Computed properties of HfWTi2O8 (Cmmm)

The starting structure is that of TiO2 (P4_2/mnm), with 1/4 of the Ti replaced by W and 1/4 of the Ti replaced by Hf in one ordered arrangement.

How was it computed?
We optimised the atoms and lattice with plane-wave r2SCAN in our DFT code, keeping the symmetry. For comparison we relaxed it with PBEsol (our DFT code) and the machine-learned potential PET-OMat-S.

Computing times, on virtual CPUs of a shared Intel Xeon (Granite Rapids) server
Method | k-points | One run
r2SCAN (our DFT code) | 7×7×6 | 2 min on 6 CPUs
r2SCAN (VASP) | 7×7×6 | not given
PBEsol (our DFT code) | 7×7×6 | 3.1 min on 2 CPUs
rSCAN (VASP) | 7×7×6 | not given
HSEsol (our DFT code) | 4×4×3 | 2 min on 6 CPUs
PET-OMat-S | n/a | under 1 s on 1 CPU
One run is the wall time to compute the 12-atom cell from scratch, at fixed geometry with those k-points, plus any analysis of its bands, orbitals and charges, which differs between methods.

A machine-learned potential finds that this structure, once disturbed, distorts and gains at least 5 meV per atom. r2SCAN tends to overstate a metal's moments. The density of states is a broadened average over interpolated bands, and can be 20% or more from the value at the Fermi level itself. The spins were started parallel, and another order may lie lower. The k-mesh alone can make changes of about 3% in the density of states, so its trend here is hardly resolved. A review of the runs doubts the spin moment per atom and density of states from rSCAN (VASP), as the run may have ended in a false, metastable or unconverged electronic or spin state.

Where are the atoms?
The crystal is orthorhombic (Cmmm). Its primitive cell in fractional coordinates:
a, b, c = 4.694, 4.694, 6.099 Å; α, β, γ = 90°, 90°, 89.45°
O 0.3114 0.6886 0
O 0.797 0.797 0.7387
O 0.203 0.203 0.7387
O 0.6886 0.3114 0
O 0.2994 0.7006 0.5
O 0.797 0.797 0.2613
O 0.203 0.203 0.2613
O 0.7006 0.2994 0.5
Ti 0.5 0.5 0.7509
Ti 0.5 0.5 0.2491
Hf 0 0 0
W 0 0 0.5

What does the calculation predict?
Property | r2SCAN | PBEsol | PET-OMat-S
Formation energy (eV/atom) | −3.061 | n/a | n/a
Spin moment per atom (μB) | 0.17 | 0.10 | n/a
Volume per atom (Å³) | 11.20 | n/a | 11.61
Density of states within 0.4 eV of E_F (states/eV per atom) | 0.31 | 0.49 | n/a

It has no band gap in r2SCAN, and the states at the Fermi level are mainly Ti d and W d.

What is known of its stability?
At 0 K, PBEsol finds no imaginary vibration at the zone centre, though PET-OMat-S finds it unstable, with imaginary vibration at the zone centre (down to 289i cm⁻¹).